Relaxed structures: YScAsSe

One point defect at a time was put into YScAsSe: Sc vacancy; As vacancy. The perfect cell has 28 atoms. Its lattice was held, and the atoms relaxed.

A neutral Sc vacancy in YScAsSe (R3m), 28-atom cell, relaxed in r2SCAN:
{"group": "R3", "cell": {"a": 10.361, "c": 20.493}, "sites": [["As", "3a", 0, 0, 0.296], ["As", "9b", 0.0478, 0.2368, 0.9636], ["As", "9b", 0.1449, 0.7135, 0.2971], ["Sc", "9b", 0.0491, 0.2435, 0.5611], ["Sc", "9b", 0.141, 0.7174, 0.8942], ["Se", "3a", 0, 0, 0.4764], ["Se", "9b", 0.0459, 0.2369, 0.143], ["Se", "9b", 0.134, 0.7162, 0.473], ["Y", "3a", 0, 0, 0.7206], ["Y", "9b", 0.0497, 0.238, 0.3813], ["Y", "9b", 0.1445, 0.7141, 0.713]]}

A neutral Sc vacancy in YScAsSe (R3m), 28-atom cell, relaxed in PBEsol:
{"group": "R3", "cell": {"a": 10.216, "c": 20.311}, "sites": [["As", "3a", 0, 0, 0.0104], ["As", "9b", 0.0469, 0.2324, 0.6767], ["As", "9b", 0.1452, 0.714, 0.0117], ["Sc", "9b", 0.0491, 0.243, 0.275], ["Sc", "9b", 0.1409, 0.717, 0.6082], ["Se", "3a", 0, 0, 0.1906], ["Se", "9b", 0.0463, 0.2368, 0.8575], ["Se", "9b", 0.1353, 0.7167, 0.1877], ["Y", "3a", 0, 0, 0.4348], ["Y", "9b", 0.0477, 0.2381, 0.0958], ["Y", "9b", 0.1439, 0.7142, 0.4282]]}

A neutral As vacancy in YScAsSe (R3m), 28-atom cell, relaxed in r2SCAN:
{"group": "R3", "cell": {"a": 10.361, "c": 20.493}, "sites": [["As", "9b", 0.0486, 0.24, 0.3919], ["As", "9b", 0.1431, 0.7164, 0.7252], ["Sc", "3a", 0, 0, 0.3235], ["Sc", "9b", 0.0486, 0.2398, 0.9899], ["Sc", "9b", 0.1398, 0.7147, 0.3226], ["Se", "3a", 0, 0, 0.9019], ["Se", "9b", 0.0468, 0.2355, 0.572], ["Se", "9b", 0.1422, 0.7141, 0.9043], ["Y", "3a", 0, 0, 0.1418], ["Y", "9b", 0.0461, 0.2359, 0.8095], ["Y", "9b", 0.1418, 0.7137, 0.1424]]}

A neutral As vacancy in YScAsSe (R3m), 28-atom cell, relaxed in PBEsol:
{"group": "R3", "cell": {"a": 10.216, "c": 20.311}, "sites": [["As", "9b", 0.0492, 0.2403, 0.5349], ["As", "9b", 0.1428, 0.7163, 0.8683], ["Sc", "3a", 0, 0, 0.4655], ["Sc", "9b", 0.0481, 0.2395, 0.132], ["Sc", "9b", 0.1397, 0.7144, 0.4645], ["Se", "3a", 0, 0, 0.0456], ["Se", "9b", 0.047, 0.2361, 0.7146], ["Se", "9b", 0.1421, 0.7141, 0.0472], ["Y", "3a", 0, 0, 0.2855], ["Y", "9b", 0.046, 0.2358, 0.953], ["Y", "9b", 0.1427, 0.7147, 0.2858]]}
